Orthorhombic BaSr3Zr2O8 from first principles

This crystal was modelled from Sr2ZrO4 (I4/mmm) by replacing 25% of the Sr by Ba in an ordered pattern.

VASP relaxed the cell in r2SCAN, with PBE PAW potentials (O, Sr_sv, Zr_sv, Ba_sv_GW), a 520 eV cutoff, Gaussian smearing of 0.02 eV. That geometry also served for the hybrid HSE06@PBE (GPAW). A copy was also relaxed with PBEsol (VASP) and the machine-learned potential SevenNet-0.

Computing times, on virtual CPUs of a shared server
Method | k-points | One run
r2SCAN (VASP) | 4×4×4 | not given
r2SCAN (GPAW) | 4×4×4 | 11 min on 8 CPUs
PBEsol (VASP) | 4×4×4 | not given
mBJ (VASP) | 4×4×4 | not given
HSE06@PBE (GPAW) | 2×3×3 | 7.2 min on 4 CPUs
SevenNet-0 | n/a | under 1 s on 1 CPU
One run is the wall time to compute the 14-atom cell from scratch, at fixed geometry with those k-points, plus any analysis of its bands, orbitals and charges, which differs between methods.

A machine-learned potential finds that this structure, once disturbed, distorts and gains at least 11 meV per atom.

data_BaSr3Zr2O8
_symmetry_space_group_name_H-M 'Amm2'
_symmetry_Int_Tables_number 38
_cell_length_a 5.859
_cell_length_b 5.858
_cell_length_c 12.954
_cell_angle_alpha 90
_cell_angle_beta 90
_cell_angle_gamma 90
loop_
_atom_site_label
_atom_site_fract_x
_atom_site_fract_y
_atom_site_fract_z
O1 0.5 0 0.3407
O2 0 0 0.8348
O3 0 0 0.1631
O4 0.5 0 0.6653
O5 0.2472 0.2476 0.4978
Ba1 0.5 0 0.1501
Sr1 0 0 0.647
Sr2 0 0 0.3541
Sr3 0.5 0 0.8542
Zr1 0 0 0.9986
Zr2 0.5 0 0.5011

Zr has 6 O at 2.07 to 2.13 Å.

Property | r2SCAN | HSE06@PBE | PBEsol | SevenNet-0
Band gap (eV) | 3.73 | 5.11 | 3.14 | n/a
Formation energy (eV/atom) | −3.424 | n/a | −3.210 | −3.084
Volume per atom (Å³) | 15.88 | n/a | 15.61 | 16.36

In r2SCAN the gap is direct in this ordered cell; the valence edge is mainly O p; the conduction edge is mainly Zr d.

At 0 K, SevenNet-0 finds it unstable, with imaginary vibration at the zone centre (down to 125i cm⁻¹).